Relaxed structures: MnFePd3Ni3

A uniaxial stress strained MnFePd3Ni3 along [010]. Positive strain is tensile. Indices refer to the conventional cell of the ordered crystal (Pmmm). On the tetragonal axes of the simpler crystal in which Ni and Pd aren't told apart, [010] is of the type <100>. The atoms and the rest of the lattice relaxed, so that the only stress is the imposed one.

MnFePd3Ni3 (Pmmm), +0.8% uniaxial strain along [010], spin-polarized, relaxed in r2SCAN:
{"group": "Pmmm", "cell": {"a": 3.673, "b": 3.767, "c": 7.47}, "sites": [["Fe", "1a", 0, 0, 0], ["Mn", "1c", 0, 0, 0.5], ["Ni", "1f", 0.5, 0.5, 0], ["Ni", "2r", 0, 0.5, 0.2305], ["Pd", "1h", 0.5, 0.5, 0.5], ["Pd", "2s", 0.5, 0, 0.2358]]}

MnFePd3Ni3 (Pmmm), +0.8% uniaxial strain along [010], spin-polarized, relaxed in PBEsol:
{"group": "Pmmm", "cell": {"a": 3.649, "b": 3.724, "c": 7.395}, "sites": [["Fe", "1a", 0, 0, 0], ["Mn", "1c", 0, 0, 0.5], ["Ni", "1f", 0.5, 0.5, 0], ["Ni", "2r", 0, 0.5, 0.2328], ["Pd", "1h", 0.5, 0.5, 0.5], ["Pd", "2s", 0.5, 0, 0.2373]]}

MnFePd3Ni3 (Pmmm), +1.6% uniaxial strain along [010], spin-polarized, relaxed in r2SCAN:
{"group": "Pmmm", "cell": {"a": 3.663, "b": 3.797, "c": 7.451}, "sites": [["Fe", "1a", 0, 0, 0], ["Mn", "1c", 0, 0, 0.5], ["Ni", "1f", 0.5, 0.5, 0], ["Ni", "2r", 0, 0.5, 0.2304], ["Pd", "1h", 0.5, 0.5, 0.5], ["Pd", "2s", 0.5, 0, 0.2359]]}

MnFePd3Ni3 (Pmmm), +1.6% uniaxial strain along [010], spin-polarized, relaxed in PBEsol:
{"group": "Pmmm", "cell": {"a": 3.639, "b": 3.754, "c": 7.374}, "sites": [["Fe", "1a", 0, 0, 0], ["Mn", "1c", 0, 0, 0.5], ["Ni", "1f", 0.5, 0.5, 0], ["Ni", "2r", 0, 0.5, 0.2327], ["Pd", "1h", 0.5, 0.5, 0.5], ["Pd", "2s", 0.5, 0, 0.2374]]}

MnFePd3Ni3 (Pmmm), +2.4% uniaxial strain along [010], spin-polarized, relaxed in r2SCAN:
{"group": "Pmmm", "cell": {"a": 3.653, "b": 3.826, "c": 7.432}, "sites": [["Fe", "1a", 0, 0, 0], ["Mn", "1c", 0, 0, 0.5], ["Ni", "1f", 0.5, 0.5, 0], ["Ni", "2r", 0, 0.5, 0.2303], ["Pd", "1h", 0.5, 0.5, 0.5], ["Pd", "2s", 0.5, 0, 0.236]]}

MnFePd3Ni3 (Pmmm), +2.4% uniaxial strain along [010], spin-polarized, relaxed in PBEsol:
{"group": "Pmmm", "cell": {"a": 3.63, "b": 3.784, "c": 7.355}, "sites": [["Fe", "1a", 0, 0, 0], ["Mn", "1c", 0, 0, 0.5], ["Ni", "1f", 0.5, 0.5, 0], ["Ni", "2r", 0, 0.5, 0.2325], ["Pd", "1h", 0.5, 0.5, 0.5], ["Pd", "2s", 0.5, 0, 0.2375]]}

MnFePd3Ni3 (Pmmm), +2.4% uniaxial strain along [010], other dimensions held, spin-polarized, relaxed in r2SCAN:
{"group": "Pmmm", "cell": {"a": 3.685, "b": 3.826, "c": 7.49}, "sites": [["Fe", "1a", 0, 0, 0], ["Mn", "1c", 0, 0, 0.5], ["Ni", "1f", 0.5, 0.5, 0], ["Ni", "2r", 0, 0.5, 0.2297], ["Pd", "1h", 0.5, 0.5, 0.5], ["Pd", "2s", 0.5, 0, 0.2356]]}

MnFePd3Ni3 (Pmmm), +2.4% uniaxial strain along [010], other dimensions held, spin-polarized, relaxed in PBEsol:
{"group": "Pmmm", "cell": {"a": 3.659, "b": 3.784, "c": 7.416}, "sites": [["Fe", "1a", 0, 0, 0], ["Mn", "1c", 0, 0, 0.5], ["Ni", "1f", 0.5, 0.5, 0], ["Ni", "2r", 0, 0.5, 0.2321], ["Pd", "1h", 0.5, 0.5, 0.5], ["Pd", "2s", 0.5, 0, 0.2372]]}
